Cubic KAgWCl6 from first principles

This crystal was modelled from KNaWCl6 (F-43m; itself made from K2MoCl6 by substitution) by replacing Na by Ag.

Method
PBEsol: plane-wave DFT (VASP), gave the structure
SevenNet-0: machine-learned potential, relaxed for itself
r2SCAN: meta-GGA DFT (VASP), at the PBEsol geometry

Computing times, on virtual CPUs of a shared server
Method | k-points | One run
PBEsol (VASP) | 6×6×6 | 3.4 min on 1 CPU
r2SCAN (VASP) | 6×6×6 | 3.5 min on 4 CPUs
SevenNet-0 | n/a | under 1 s on 1 CPU
One run is the wall time to compute the 9-atom cell from scratch, at fixed geometry with those k-points, plus any analysis of its bands, orbitals and charges, which differs between methods.

A machine-learned potential finds that this structure, once disturbed, distorts and gains at least 75 meV per atom. The density of states is a broadened average over interpolated bands, and can be 20% or more from the value at the Fermi level itself.

Structure
The crystal is cubic (F-43m). Its primitive cell in POSCAR format:
KAgWCl6
1.0
0 4.7475 4.7475
4.7475 0 4.7475
4.7475 4.7475 0
Ag Cl K W
1 6 1 1
Direct
0.75 0.75 0.75
0.7542 0.7542 0.2458
0.7542 0.2458 0.7542
0.2458 0.7542 0.2458
0.2458 0.2458 0.7542
0.2458 0.7542 0.7542
0.7542 0.2458 0.2458
0.25 0.25 0.25
0 0 0

Stability
At 0 K, SevenNet-0 finds it unstable, with imaginary vibration at the zone centre (down to 84i cm⁻¹).

Properties
Formation energy (eV/atom): PBEsol gives −0.893, SevenNet-0 gives −1.057
Volume per atom (Å³): PBEsol gives 23.78, SevenNet-0 gives 26.41
Density of states at E_F (states/eV per atom): PBEsol gives 0.78, r2SCAN gives 0.86

It has no band gap in PBEsol, and the states at the Fermi level are mainly W d.